Relaxed structures: Ca2Ni4ZnP3

One point defect at a time was put into Ca2Ni4ZnP3: P-on-Ni antisite (site 1 of 3); Ni vacancy (site 2 of 3). The perfect cell has 30 atoms. Its lattice was held, and the atoms relaxed.

A neutral P-on-Ni antisite (site 1 of 3) in Ca2Ni4ZnP3 (P-4m2), 30-atom cell, relaxed in r2SCAN:
30
Lattice="-3.9475 -3.9475 0 -3.9475 7.895 0 0 0 -9.2972" pbc="T T T"
Ni -2.188 -2.152 -9.272
Ni -5.863 1.875 -9.291
Ni -3.921 3.884 -9.28
P -1.949 3.885 -8.081
P -2.11 -0.058 -8.013
P -5.782 3.846 -8.042
Ca -3.95 5.95 -7.129
Ca -3.93 1.939 -6.99
Ca -3.965 -2.001 -6.876
Ni -5.919 3.937 -5.883
Ni -1.986 3.965 -5.876
Ni -1.968 -0.015 -5.82
P -3.967 0.049 -4.669
Zn -6.001 1.979 -4.657
Zn -2.039 1.997 -4.645
P -3.951 3.981 -4.641
Zn -5.779 5.886 -4.65
P -3.924 7.823 -4.648
Ni -3.91 -1.969 -3.609
Ni -4.009 1.984 -3.445
Ni -3.927 5.931 -3.277
Ca -1.909 0.027 -2.337
Ca -5.944 3.931 -2.263
Ca -2.016 3.96 -2.317
P -3.946 -1.73 -1.447
P -3.928 1.958 -1.233
P -3.956 5.84 -1.122
P -4.017 -3.506 -0.052
Ni -3.948 0.019 -0.03
Ni -1.83 1.861 -0.01

A neutral P-on-Ni antisite (site 1 of 3) in Ca2Ni4ZnP3 (P-4m2), 30-atom cell, relaxed in PBEsol:
30
Lattice="-3.9178 -3.9178 0 -3.918 7.8358 0 0 0 -9.2624" pbc="T T T"
Ni -5.819 1.867 -9.257
Ni -2.15 -2.11 -9.249
Ni -3.899 3.874 -9.247
P -1.937 3.848 -8.058
P -2.088 -0.068 -7.994
P -5.759 3.823 -8.017
Ca -3.92 5.896 -7.083
Ca -3.904 1.924 -6.972
Ca -3.937 -1.986 -6.858
Ni -5.88 3.91 -5.868
Ni -1.974 3.931 -5.866
Ni -1.951 -0.014 -5.819
P -3.936 0.047 -4.653
Zn -5.947 1.961 -4.639
Zn -2.024 1.979 -4.63
P -3.924 3.953 -4.621
Zn -5.743 5.848 -4.631
P -3.899 7.771 -4.633
Ni -3.884 -1.958 -3.578
Ni -3.975 1.973 -3.417
Ni -3.895 5.899 -3.26
Ca -1.908 0.028 -2.333
Ca -5.887 3.911 -2.266
Ca -2 3.934 -2.304
P -3.919 -1.733 -1.432
P -3.888 1.945 -1.218
P -3.936 5.838 -1.106
P -3.962 -3.552 -0.03
Ni -3.921 0.006 -0.028
Ni -1.821 1.843 -0.016

A neutral Ni vacancy (site 2 of 3) in Ca2Ni4ZnP3 (P-4m2), 30-atom cell, relaxed in r2SCAN:
{"group": "C222", "cell": {"a": 5.583, "b": 16.748, "c": 9.297}, "sites": [["Ca", "4k", 0.25, 0.25, 0.2527], ["Ca", "8l", 0.2422, 0.0814, 0.7646], ["Ni", "2b", 0, 0.5, 0], ["Ni", "4g", 0, 0.1698, 0], ["Ni", "4g", 0, 0.3281, 0], ["Ni", "4k", 0.25, 0.25, 0.6215], ["Ni", "8l", 0.2488, 0.0816, 0.3612], ["P", "2c", 0, 0.5, 0.5], ["P", "4h", 0, 0.1629, 0.5], ["P", "4k", 0.25, 0.25, 0.8648], ["P", "8l", 0.2396, 0.4122, 0.1253], ["Zn", "2d", 0, 0, 0.5], ["Zn", "4h", 0, 0.3398, 0.5]]}

A neutral Ni vacancy (site 2 of 3) in Ca2Ni4ZnP3 (P-4m2), 30-atom cell, relaxed in PBEsol:
{"group": "C222", "cell": {"a": 5.541, "b": 16.622, "c": 9.262}, "sites": [["Ca", "4k", 0.25, 0.25, 0.2527], ["Ca", "8l", 0.2436, 0.0817, 0.7638], ["Ni", "2b", 0, 0.5, 0], ["Ni", "4g", 0, 0.1698, 0], ["Ni", "4g", 0, 0.3281, 0], ["Ni", "4k", 0.25, 0.25, 0.6227], ["Ni", "8l", 0.2483, 0.0814, 0.3597], ["P", "2c", 0, 0.5, 0.5], ["P", "4h", 0, 0.163, 0.5], ["P", "4k", 0.25, 0.25, 0.8644], ["P", "8l", 0.2417, 0.4127, 0.1239], ["Zn", "2d", 0, 0, 0.5], ["Zn", "4h", 0, 0.3398, 0.5]]}
